Al5BN3P3 (Cm)

Al5BN3P3 was built from Ga5BN3P3 (Cm; itself made from GaP by substitution) by replacing Ga by Al.

PBEsol: plane-wave DFT (VASP), gave the structure
MACE-MPA-0: machine-learned potential, relaxed for itself

Computing times, on virtual CPUs of a shared server
Method | k-points | One run
PBEsol (VASP) | 9×9×4 | 2.1 min on 2 CPUs
MACE-MPA-0 | n/a | under 1 s on 1 CPU
One run is the wall time to compute the 12-atom cell from scratch, at fixed geometry with those k-points, plus any analysis of its bands, orbitals and charges, which differs between methods.

A machine-learned potential finds that this structure, once disturbed, distorts and gains at least 117 meV per atom. The density of states is a broadened average over interpolated bands, and can be 20% or more from the value at the Fermi level itself. The formation energy's elemental references include orthorhombic P.

The crystal is monoclinic (Cm). Its primitive cell in extended XYZ format, in Å:
12
Lattice="0 -3.3685 0 -6.2261 1.6843 0.0548 2.2536 0 -7.9296" pbc="T T T"
B -3.809 0 -6.976
N -3.838 -1.684 -6.033
N -0.952 -1.684 -0.18
N -0.269 -1.684 -5.472
P -2.179 0 -3.291
P -1.918 0 -7.772
P -5.407 -1.684 -2.737
Al -4.102 0 -2.148
Al 0.661 0 -5.101
Al -0.854 0 -1.261
Al -0.451 -1.684 -7.3
Al -2.168 -1.684 -4.883

At 0 K, MACE-MPA-0 finds it unstable, with imaginary vibration at the zone centre (down to 395i cm⁻¹).

Formation energy (eV/atom): PBEsol gives −0.529, MACE-MPA-0 gives −0.597
Volume per atom (Å³): PBEsol gives 13.82, MACE-MPA-0 gives 13.89
Density of states within 0.4 eV of E_F (states/eV per atom): PBEsol gives 0.07

It has no band gap in PBEsol.